Computed properties of CoNiW2As4 (P-3m1)

CoNiW2As4 was modelled from CoNiW2P4 (P-3m1) by replacing P by As.

Method
We optimised the atoms and lattice with plane-wave r2SCAN in our DFT code, keeping the symmetry. For comparison we relaxed it with the hybrid HSE06 (our DFT code), PBEsol (our DFT code) and the machine-learned potential SevenNet-l3i5.

Computing times, on virtual CPUs of a shared AMD EPYC server
Method | k-points | One run
r2SCAN (our DFT code) | 12×12×3 | 61 s on 1 CPU
PBEsol (our DFT code) | 12×12×3 | 42 s on 1 CPU
rMS-RPBEl (VASP) | 12×12×3 | not given
r2SCAN+rVV10 (our DFT code) | 12×12×3 | 35 s on 1 CPU
HSE06 (our DFT code) | 10×10×3 | 65 s on 6 CPUs
SevenNet-l3i5 | n/a | under 1 s on 1 CPU
PBEsol+DMFT (w2dynamics) | 12×12×4 | not given
One run is the wall time to compute the 8-atom cell from scratch, at fixed geometry with those k-points, plus any analysis of its bands, orbitals and charges, which differs between methods. DMFT's k-points and times are for primitive cells, which can have fewer atoms, and one run covers its bands and all the iterations of its loop.

The properties listed below are for a state with no moment on Co or Ni. HSE06 tends to make a metal's bands too wide and its moments too large, so a GGA is often nearer to measurement. The density of states is a broadened average over interpolated bands, and can be 20% or more from the value at the Fermi level itself.

Structure
data_CoNiW2As4
_symmetry_space_group_name_H-M 'P-3m1'
_symmetry_Int_Tables_number 164
_cell_length_a 3.456
_cell_length_b 3.456
_cell_length_c 11.604
_cell_angle_alpha 90
_cell_angle_beta 90
_cell_angle_gamma 120
loop_
_atom_site_label
_atom_site_fract_x
_atom_site_fract_y
_atom_site_fract_z
As1 0.3333 0.6667 0.1077
As2 0.3333 0.6667 0.3852
Co1 0 0 0
Ni1 0 0 0.5
W1 0 0 0.2476

Properties
Property | r2SCAN | HSE06 | PBEsol | SevenNet-l3i5
Formation energy (eV/atom) | −0.130 | −0.148 | −0.182 | −0.082
Volume per atom (Å³) | 15.00 | 14.77 | 14.74 | 15.28
Bulk modulus (GPa) | n/a | 191 | 193 | 151
Density of states at E_F (states/eV per atom) | 0.35 | 0.26 | 0.37 | n/a
Shear modulus (GPa) | n/a | 108 | 103 | 42
Debye temperature from elasticity (K) | n/a | 423 | 412 | 269
Highest phonon at Γ (cm⁻¹) | 273 | 292 | 278 | 257

It has no band gap in r2SCAN. It has none in HSE06 either. Dynamical mean-field theory (PBEsol+DMFT in w2dynamics; U = 7.3 eV and J = 0.88 eV on Co d; U = 8.5 eV and J = 0.93 eV on Ni d; a static U of 2 eV on As p) describes the paramagnet at 600 K. Such results depend on U and J, and some true Mott insulators stay metals. The paramagnet is a Fermi liquid. It has a mass enhancement of 1.2 and no large unscreened d moment.

Stability
At 0 K, r2SCAN finds no imaginary vibration at the zone centre, though SevenNet-l3i5 finds it unstable, with imaginary vibration in a supercell of 32 atoms (down to 75i cm⁻¹).